Relaxed structures: PbTe

In PbTe, one Te atom in 16 was replaced by P, Se or Br. All runs used one cell of 32 atoms, in which the atoms and the lattice relaxed.

P substituting for Te in PbTe (Fm-3m), 1 in 16, relaxed in PBEsol (VASP):
{"group": "R3m", "cell": {"a": 18.089, "c": 11.078}, "sites": [["P", "3a", 0, 0, 0.9997], ["Pb", "3a", 0, 0, 0.5002], ["Pb", "9b", 0.0762, 0.1523, 0.1522], ["Pb", "9b", 0.1563, 0.0781, 0.8436], ["Pb", "9b", 0.1667, 0.3335, 0.8335], ["Pb", "18c", 0.0005, 0.2502, 0.4996], ["Te", "9b", 0.0833, 0.1667, 0.6675], ["Te", "9b", 0.1666, 0.0833, 0.334], ["Te", "9b", 0.1673, 0.3345, 0.3348], ["Te", "18c", 0, 0.25, 0.0009]]}

Se substituting for Te in PbTe (Fm-3m), 1 in 16, relaxed in PBEsol (VASP):
{"group": "Im-3m", "cell": {"a": 12.852}, "sites": [["Pb", "8c", 0.25, 0.25, 0.25], ["Pb", "12d", 0, 0.25, 0.5], ["Pb", "12e", 0, 0, 0.2434], ["Se", "2a", 0, 0, 0], ["Te", "6b", 0, 0, 0.5], ["Te", "24h", 0, 0.2499, 0.2499]]}

Br substituting for Te in PbTe (Fm-3m), 1 in 16, relaxed in PBEsol (VASP):
{"group": "Im-3m", "cell": {"a": 12.89}, "sites": [["Br", "2a", 0, 0, 0], ["Pb", "8c", 0.25, 0.25, 0.25], ["Pb", "12d", 0, 0.25, 0.5], ["Pb", "12e", 0, 0, 0.2552], ["Te", "6b", 0, 0, 0.5], ["Te", "24h", 0, 0.2499, 0.2499]]}
